Zn3CdAs4O14 (P1)

This crystal was derived from Mg2V2O7 (P-1) by replacing V by As, then replacing Mg by Zn, then replacing 25% of the Zn by Cd in an ordered pattern.

r2SCAN: meta-GGA DFT (VASP), gave the structure
HSE06: hybrid DFT (VASP), at the r2SCAN geometry

Computing times, on virtual CPUs of a shared Intel Xeon server
Method | k-points | One run
r2SCAN (VASP) | 5×4×2 | 4.7 min on 6 CPUs
r2SCAN0 (VASP) | 3×3×1 | 5.7 min on 8 CPUs
HSE06 (VASP) | 3×3×1 | 5.2 min on 8 CPUs
One run is the wall time to compute the 22-atom cell from scratch, at fixed geometry with those k-points, plus any analysis of its bands, orbitals and charges, which differs between methods.

An atom moved by 1.1 Å as the cell relaxed, so its bonds may not be those that it was built with.

The crystal is triclinic (P1). Its primitive cell in extended XYZ format, in Å:
22
Lattice="4.7969 0.0101 0.1758 -0.778 5.4782 -0.17 -1.9658 -2.6181 10.3533" pbc="T T T"
O -1.02 0.105 8.077
O 2.762 2.793 2.44
O -0.776 -2.189 9.707
O 3.051 4.784 0.5
O 0.158 -0.886 4.611
O 2.046 3.551 5.631
O -0.221 1.781 5.717
O 2.357 0.878 4.847
O 0.752 3.183 0.497
O 1.262 -0.322 9.804
O 0.169 1.486 3.128
O 1.688 1.637 7.678
O 0.815 -1.531 7.414
O 1.94 -0.32 2.46
Cd 4.35 1.356 1.18
Zn -2.302 1.381 9.273
Zn -1.227 -0.056 6.068
Zn -1.319 2.634 4.177
As 0.029 -0.978 8.869
As 1.977 3.874 1.421
As 1.107 0.294 3.873
As 0.969 2.631 6.573

Band gap (eV): r2SCAN gives 2.58, HSE06 gives 3.88
Formation energy (eV/atom): r2SCAN gives −1.483
Volume per atom (Å³): r2SCAN gives 12.38
Harmonic-mean electron mass (m_e): r2SCAN gives 0.309

In r2SCAN the gap is indirect; the valence edge is mainly O p and Zn d; the conduction edge is mainly O s, As s and Zn s. r2SCAN0 typically makes a semiconductor's gap 0.7 eV too wide. The hybrid r2SCAN0 in the program VASP disagrees on the band gap, giving 4.99 eV.